Relaxed structures: CuAlCr4S8

Hydrostatic pressure was applied to CuAlCr4S8. The atoms and the lattice relaxed at each pressure.

CuAlCr4S8 (F-43m), at 3 GPa, spin-polarized, relaxed in PBE (VASP):
{"group": "F-43m", "cell": {"a": 9.86}, "sites": [["Al", "4b", 0, 0, 0.5], ["Cr", "16e", 0.1215, 0.1215, 0.8785], ["Cu", "4c", 0.25, 0.25, 0.25], ["S", "16e", 0.1168, 0.1168, 0.1168], ["S", "16e", 0.1329, 0.1329, 0.6329]]}

CuAlCr4S8 (F-43m), at 6 GPa, spin-polarized, relaxed in PBE (VASP):
{"group": "F-43m", "cell": {"a": 9.773}, "sites": [["Al", "4b", 0, 0, 0.5], ["Cr", "16e", 0.1217, 0.1217, 0.1217], ["Cu", "4d", 0.25, 0.25, 0.75], ["S", "16e", 0.1172, 0.1172, 0.8828], ["S", "16e", 0.1329, 0.1329, 0.3671]]}

CuAlCr4S8 (F-43m), at 9 GPa, spin-polarized, relaxed in PBE (VASP):
{"group": "F-43m", "cell": {"a": 9.695}, "sites": [["Al", "4b", 0, 0, 0.5], ["Cr", "16e", 0.1218, 0.1218, 0.8782], ["Cu", "4c", 0.25, 0.25, 0.25], ["S", "16e", 0.1176, 0.1176, 0.1176], ["S", "16e", 0.1328, 0.1328, 0.6328]]}

CuAlCr4S8 (F-43m), at 12 GPa, spin-polarized, relaxed in PBE (VASP):
{"group": "F-43m", "cell": {"a": 9.625}, "sites": [["Al", "4b", 0, 0, 0.5], ["Cr", "16e", 0.1218, 0.1218, 0.8782], ["Cu", "4c", 0.25, 0.25, 0.25], ["S", "16e", 0.1179, 0.1179, 0.1179], ["S", "16e", 0.1327, 0.1327, 0.6327]]}
